Relaxed structures: Sc4Ir2Rh

Films of Sc4Ir2Rh with (0001) faces were cut to different thicknesses. Each has the bulk's composition, and bare surfaces. Indices refer to the conventional cell of the ordered crystal (R-3m). The in-plane lattice was held at the bulk's, and all atoms relaxed.

Sc4Ir2Rh (R-3m), relaxed in PBEsol:
{"group": "R-3m", "cell": {"a": 4.486, "c": 21.866}, "sites": [["Ir", "6c", 0, 0, 0.2515], ["Rh", "3a", 0, 0, 0], ["Sc", "6c", 0, 0, 0.1269], ["Sc", "6c", 0, 0, 0.378]]}

Sc4Ir2Rh (R-3m), relaxed in r2SCAN+D3(BJ)-ATM+SOC:
{"group": "R-3m", "cell": {"a": 4.5, "c": 22.001}, "sites": [["Ir", "6c", 0, 0, 0.2513], ["Rh", "3a", 0, 0, 0], ["Sc", "6c", 0, 0, 0.1271], ["Sc", "6c", 0, 0, 0.3781]]}

The (0001) surface of Sc4Ir2Rh (R-3m), 7.3 Å film, relaxed in r2SCAN:
7
Lattice="4.5149 0 0 -2.2574 3.91 0 0 0 18.5518" pbc="T T F"
Sc 0 2.607 6.558
Ir 0 0 7.5
Sc 2.257 1.303 8.327
Rh 0 2.607 9.276
Sc 0 0 10.225
Ir 2.257 1.303 11.052
Sc 0 2.607 11.994

The (0001) surface of Sc4Ir2Rh (R-3m), 7.3 Å film, relaxed in PBEsol:
7
Lattice="4.4857 0 0 -2.2428 3.8847 0 0 0 18.5518" pbc="T T F"
Sc 0 2.59 6.58
Ir 0 0 7.518
Sc 2.243 1.295 8.332
Rh 0 2.59 9.276
Sc 0 0 10.219
Ir 2.243 1.295 11.033
Sc 0 2.59 11.971

The (0001) surface of Sc4Ir2Rh (R-3m), 7.3 Å film, relaxed in r2SCAN+D3(BJ)-ATM+SOC:
7
Lattice="4.5002 0 0 -2.2501 3.8973 0 0 0 18.5518" pbc="T T F"
Sc 0 2.598 6.552
Ir 0 0 7.5
Sc 2.25 1.299 8.325
Rh 0 2.598 9.276
Sc 0 0 10.227
Ir 2.25 1.299 11.052
Sc 0 2.598 12

The (0001) surface of Sc4Ir2Rh (R-3m), 14.6 Å film, relaxed in r2SCAN:
14
Lattice="4.5149 0 0 -2.2574 3.91 0 0 0 25.8409" pbc="T T F"
Sc 0 2.607 6.53
Ir 0 0 7.472
Sc 2.257 1.303 8.284
Rh 0 2.607 9.212
Sc 0 0 10.21
Ir 2.257 1.303 11.061
Sc 0 2.607 12.051
Sc 2.257 1.303 13.79
Ir 0 2.607 14.78
Sc 0 0 15.63
Rh 2.257 1.303 16.629
Sc 0 2.607 17.557
Ir 0 0 18.369
Sc 2.257 1.303 19.311

The (0001) surface of Sc4Ir2Rh (R-3m), 14.6 Å film, relaxed in PBEsol:
14
Lattice="4.4857 0 0 -2.2428 3.8847 0 0 0 25.8409" pbc="T T F"
Sc 0 2.59 6.587
Ir 0 0 7.526
Sc 2.243 1.295 8.324
Rh 0 2.59 9.244
Sc 0 0 10.24
Ir 2.243 1.295 11.073
Sc 0 2.59 12.06
Sc 2.243 1.295 13.781
Ir 0 2.59 14.768
Sc 0 0 15.601
Rh 2.243 1.295 16.597
Sc 0 2.59 17.517
Ir 0 0 18.314
Sc 2.243 1.295 19.254

The (0001) surface of Sc4Ir2Rh (R-3m), 14.6 Å film, relaxed in r2SCAN+D3(BJ)-ATM+SOC:
14
Lattice="4.5002 0 0 -2.2501 3.8973 0 0 0 25.8409" pbc="T T F"
Sc 0 2.598 6.539
Ir 0 0 7.486
Sc 2.25 1.299 8.296
Rh 0 2.598 9.227
Sc 0 0 10.228
Ir 2.25 1.299 11.064
Sc 0 2.598 12.058
Sc 2.25 1.299 13.783
Ir 0 2.598 14.777
Sc 0 0 15.613
Rh 2.25 1.299 16.614
Sc 0 2.598 17.545
Ir 0 0 18.354
Sc 2.25 1.299 19.302

The (0001) surface of Sc4Ir2Rh (R-3m), 21.9 Å film, relaxed in r2SCAN:
21
Lattice="4.5149 0 0 -2.2574 3.91 0 0 0 33.1301" pbc="T T F"
Sc 0 2.607 6.493
Ir 0 0 7.436
Sc 2.257 1.303 8.247
Rh 0 2.607 9.177
Sc 0 0 10.173
Ir 2.257 1.303 11.024
Sc 0 2.607 12.013
Sc 2.257 1.303 13.762
Ir 0 2.607 14.748
Sc 0 0 15.582
Rh 2.257 1.303 16.565
Sc 0 2.607 17.548
Ir 0 0 18.382
Sc 2.257 1.303 19.368
Sc 0 0 21.117
Ir 2.257 1.303 22.106
Sc 0 2.607 22.957
Rh 0 0 23.953
Sc 2.257 1.303 24.884
Ir 0 2.607 25.694
Sc 0 0 26.637

The (0001) surface of Sc4Ir2Rh (R-3m), 21.9 Å film, relaxed in PBEsol:
21
Lattice="4.4857 0 0 -2.2428 3.8847 0 0 0 33.1301" pbc="T T F"
Sc 0 2.59 6.586
Ir 0 0 7.525
Sc 2.243 1.295 8.323
Rh 0 2.59 9.245
Sc 0 0 10.238
Ir 2.243 1.295 11.07
Sc 0 2.59 12.058
Sc 2.243 1.295 13.788
Ir 0 2.59 14.773
Sc 0 0 15.588
Rh 2.243 1.295 16.565
Sc 0 2.59 17.542
Ir 0 0 18.357
Sc 2.243 1.295 19.342
Sc 0 0 21.072
Ir 2.243 1.295 22.06
Sc 0 2.59 22.893
Rh 0 0 23.885
Sc 2.243 1.295 24.807
Ir 0 2.59 25.605
Sc 0 0 26.544

The (0001) surface of Sc4Ir2Rh (R-3m), 21.9 Å film, relaxed in r2SCAN+D3(BJ)-ATM+SOC:
21
Lattice="4.5002 0 0 -2.2501 3.8973 0 0 0 33.1301" pbc="T T F"
Sc 0 2.598 6.517
Ir 0 0 7.464
Sc 2.25 1.299 8.274
Rh 0 2.598 9.206
Sc 0 0 10.204
Ir 2.25 1.299 11.04
Sc 0 2.598 12.035
Sc 2.25 1.299 13.769
Ir 0 2.598 14.76
Sc 0 0 15.581
Rh 2.25 1.299 16.565
Sc 0 2.598 17.549
Ir 0 0 18.37
Sc 2.25 1.299 19.361
Sc 0 0 21.095
Ir 2.25 1.299 22.09
Sc 0 2.598 22.926
Rh 0 0 23.924
Sc 2.25 1.299 24.856
Ir 0 2.598 25.666
Sc 0 0 26.613
